Relaxed structures: AgCu3

Films of AgCu3 with (11-20) faces were cut to different thicknesses. Each has the bulk's composition, and bare surfaces. The in-plane lattice was held at the bulk's, and all atoms relaxed.

AgCu3 (R-3m), relaxed in PBEsol:
{"group": "R-3m", "cell": {"a": 2.654, "c": 50.501}, "sites": [["Ag", "6c", 0, 0, 0.1914], ["Cu", "6c", 0, 0, 0.0586], ["Cu", "6c", 0, 0, 0.3138], ["Cu", "6c", 0, 0, 0.4309]]}

The (11-20) surface of AgCu3 (R-3m), 4.0 Å film, relaxed in r2SCAN:
24
Lattice="17.0203 -0.003 0 -0.4181 4.6058 0 0 0 15.6517" pbc="T T F"
Ag 7.131 1.309 6.338
Ag 9.471 3.294 6.338
Cu 11.903 0.477 6.653
Cu 0.94 0.83 6.66
Cu 13.773 2.123 6.662
Cu 2.83 2.48 6.662
Cu 15.662 3.773 6.66
Cu 4.699 4.126 6.653
Cu 3.037 0.185 7.826
Ag 9.565 0.995 7.826
Cu 15.867 1.47 7.826
Cu 4.939 1.824 7.826
Cu 11.664 2.779 7.826
Cu 0.735 3.133 7.826
Ag 7.037 3.608 7.826
Cu 13.565 4.418 7.826
Cu 11.903 0.477 8.998
Cu 0.94 0.83 8.992
Cu 13.773 2.123 8.99
Cu 2.83 2.48 8.99
Cu 15.662 3.773 8.992
Cu 4.699 4.126 8.998
Ag 7.131 1.309 9.314
Ag 9.471 3.294 9.314

The (11-20) surface of AgCu3 (R-3m), 4.0 Å film, relaxed in PBEsol:
24
Lattice="16.9035 -0.0045 0 -0.4156 4.5787 0 0 0 15.6517" pbc="T T F"
Ag 7.1 1.313 6.36
Ag 9.388 3.262 6.36
Cu 11.806 0.457 6.652
Cu 0.937 0.827 6.659
Cu 13.667 2.102 6.662
Cu 2.821 2.472 6.662
Cu 15.551 3.747 6.659
Cu 4.682 4.117 6.652
Cu 3.026 0.19 7.826
Ag 9.499 0.976 7.826
Cu 15.755 1.458 7.826
Cu 4.921 1.828 7.826
Cu 11.567 2.747 7.826
Cu 0.733 3.116 7.826
Ag 6.989 3.598 7.826
Cu 13.462 4.384 7.826
Cu 11.806 0.457 8.999
Cu 0.937 0.827 8.992
Cu 13.667 2.102 8.99
Cu 2.821 2.472 8.99
Cu 15.551 3.747 8.992
Cu 4.682 4.117 8.999
Ag 7.1 1.313 9.292
Ag 9.388 3.262 9.292

The (11-20) surface of AgCu3 (R-3m), 5.3 Å film, relaxed in r2SCAN:
32
Lattice="17.0203 -0.003 0 -0.4181 4.6058 0 0 0 16.9776" pbc="T T F"
Ag 7.096 1.27 6.236
Ag 9.507 3.333 6.236
Cu 11.901 0.519 6.729
Cu 4.701 4.083 6.729
Cu 0.954 0.81 6.768
Cu 13.751 2.168 6.759
Cu 2.852 2.435 6.759
Cu 15.648 3.792 6.768
Ag 9.552 1.03 7.673
Ag 7.05 3.573 7.673
Cu 3.062 0.144 7.793
Cu 15.86 1.488 7.778
Cu 4.973 1.784 7.779
Cu 11.629 2.819 7.779
Cu 0.742 3.115 7.778
Cu 13.54 4.459 7.793
Cu 11.838 0.516 9.199
Cu 0.951 0.812 9.2
Cu 13.749 2.156 9.185
Cu 2.853 2.447 9.185
Cu 15.651 3.791 9.2
Cu 4.764 4.087 9.199
Ag 7.259 1.27 9.304
Ag 9.343 3.333 9.304
Cu 3.061 0.132 10.218
Cu 15.857 1.489 10.21
Cu 4.91 1.78 10.248
Cu 11.692 2.822 10.248
Cu 0.745 3.113 10.21
Cu 13.542 4.471 10.218
Ag 9.716 1.03 10.742
Ag 6.887 3.573 10.742

The (11-20) surface of AgCu3 (R-3m), 5.3 Å film, relaxed in PBEsol:
32
Lattice="16.9035 -0.0045 0 -0.4156 4.5787 0 0 0 16.9776" pbc="T T F"
Ag 7.075 1.285 6.272
Ag 9.413 3.29 6.272
Cu 11.808 0.489 6.724
Cu 4.68 4.085 6.724
Cu 0.949 0.81 6.764
Cu 13.649 2.14 6.756
Cu 2.839 2.435 6.756
Cu 15.539 3.764 6.764
Ag 9.492 1.002 7.694
Ag 6.996 3.572 7.694
Cu 3.047 0.157 7.798
Cu 15.749 1.473 7.784
Cu 4.95 1.795 7.784
Cu 11.538 2.779 7.784
Cu 0.739 3.101 7.784
Cu 13.441 4.417 7.798
Cu 11.745 0.49 9.193
Cu 0.946 0.811 9.194
Cu 13.649 2.128 9.179
Cu 2.839 2.446 9.179
Cu 15.541 3.763 9.194
Cu 4.743 4.084 9.193
Ag 7.204 1.283 9.284
Ag 9.284 3.291 9.284
Cu 3.047 0.145 10.222
Cu 15.747 1.475 10.214
Cu 0.741 3.1 10.214
Cu 13.441 4.429 10.222
Cu 4.888 1.796 10.253
Cu 11.6 2.778 10.253
Ag 9.621 1 10.706
Ag 6.867 3.574 10.706

The (11-20) surface of AgCu3 (R-3m), 6.6 Å film, relaxed in r2SCAN:
40
Lattice="17.0203 -0.003 0 -0.4181 4.6058 0 0 0 18.3035" pbc="T T F"
Ag 7.028 1.301 6.187
Ag 9.575 3.302 6.187
Cu 11.956 0.477 6.727
Cu 4.647 4.126 6.727
Cu 0.94 0.819 6.765
Cu 13.786 2.143 6.762
Cu 2.817 2.46 6.762
Cu 15.662 3.783 6.765
Ag 9.562 0.998 7.611
Ag 7.041 3.605 7.611
Cu 4.925 1.825 7.837
Cu 11.677 2.778 7.837
Cu 3.034 0.168 7.872
Cu 15.866 1.478 7.868
Cu 0.736 3.125 7.868
Cu 13.568 4.435 7.872
Cu 11.865 0.489 9.152
Cu 0.941 0.829 9.152
Ag 7.185 1.301 9.152
Cu 13.754 2.134 9.152
Cu 2.849 2.469 9.152
Ag 9.417 3.302 9.152
Cu 15.661 3.774 9.152
Cu 4.737 4.114 9.152
Cu 3.034 0.168 10.432
Cu 15.866 1.478 10.436
Cu 0.736 3.125 10.436
Cu 13.568 4.435 10.432
Cu 4.925 1.825 10.467
Cu 11.677 2.778 10.467
Ag 9.562 0.998 10.693
Ag 7.041 3.605 10.693
Cu 0.94 0.819 11.538
Cu 13.786 2.143 11.542
Cu 2.817 2.46 11.542
Cu 15.662 3.783 11.538
Cu 11.956 0.477 11.576
Cu 4.647 4.126 11.576
Ag 7.028 1.301 12.117
Ag 9.575 3.302 12.117

The (11-20) surface of AgCu3 (R-3m), 6.6 Å film, relaxed in PBEsol:
40
Lattice="16.9035 -0.0045 0 -0.4156 4.5787 0 0 0 18.3035" pbc="T T F"
Ag 7.018 1.31 6.23
Ag 9.469 3.264 6.23
Cu 11.857 0.449 6.727
Cu 4.631 4.126 6.727
Cu 0.937 0.818 6.767
Cu 13.681 2.116 6.764
Cu 2.807 2.459 6.764
Cu 15.55 3.756 6.767
Ag 9.499 0.977 7.64
Ag 6.989 3.597 7.64
Cu 4.907 1.834 7.84
Cu 11.581 2.74 7.84
Cu 3.022 0.179 7.878
Cu 15.755 1.464 7.873
Cu 0.733 3.11 7.873
Cu 13.465 4.395 7.878
Cu 11.769 0.466 9.152
Cu 0.938 0.828 9.152
Ag 7.143 1.307 9.152
Cu 13.651 2.108 9.152
Cu 2.837 2.466 9.152
Ag 9.345 3.267 9.152
Cu 15.55 3.746 9.152
Cu 4.719 4.108 9.152
Cu 3.022 0.179 10.425
Cu 15.755 1.464 10.43
Cu 0.733 3.11 10.43
Cu 13.465 4.395 10.425
Cu 4.907 1.834 10.463
Cu 11.581 2.74 10.463
Ag 9.499 0.977 10.663
Ag 6.989 3.597 10.663
Cu 0.937 0.818 11.536
Cu 13.681 2.116 11.54
Cu 2.807 2.459 11.54
Cu 15.55 3.756 11.536
Cu 11.857 0.449 11.576
Cu 4.631 4.126 11.576
Ag 7.018 1.31 12.073
Ag 9.469 3.264 12.073
